Crystal record: Y2CuS4 (I4/mmm)

This crystal was modelled from La2CuS4 (I4/mmm; itself made from La2NiO4 by substitution) by replacing La by Y.

Structure relaxed by PBEsol in the program VASP. Relaxed separately: the machine-learned potential SevenNet-0.

Computing times, on virtual CPUs of a shared server
Method | k-points | One run
PBEsol (VASP) | 8×8×8 | not given
SCAN (GPAW) | 8×8×8 | 7.2 min on 6 CPUs
SevenNet-0 | n/a | under 1 s on 1 CPU
One run is the wall time to compute the 7-atom cell from scratch, at fixed geometry with those k-points, plus any analysis of its bands, orbitals and charges, which differs between methods.

A machine-learned potential finds that this structure, once disturbed, distorts and gains at least 161 meV per atom. The density of states is a broadened average over interpolated bands, and can be 20% or more from the value at the Fermi level itself. The orbitals' densities at the program's own Fermi level add up to more than the PBEsol density of states. Two such values in three are over 10% too low, and some by half. The formation energy's elemental references include the S8 molecule.

The crystal is tetragonal (I4/mmm). Its primitive cell in extended XYZ format, in Å:
7
Lattice="-4.3235 0 0 0 4.3235 0 2.1617 -2.1617 -7.2737" pbc="T T T"
S -2.162 2.162 -4.603
S 0 0 -2.67
S -2.162 0 0
S 0 2.162 0
Cu 0 0 0
Y -2.162 2.162 -1.947
Y 0 0 -5.326

At 0 K, local-orbital PBE in the program CP2K finds it unstable, with imaginary vibration at the zone centre (down to 96i cm⁻¹).

Property | Method and value
Formation energy (eV/atom) | PBEsol gives −1.375, SevenNet-0 gives −1.317
Volume per atom (Å³) | PBEsol gives 19.42, SevenNet-0 gives 20.38
Density of states at E_F (states/eV per atom) | PBEsol gives 0.17
Highest phonon at Γ (cm⁻¹) | SevenNet-0 gives 443

It has no band gap in PBEsol, and the states at the Fermi level are mainly S p and Cu d.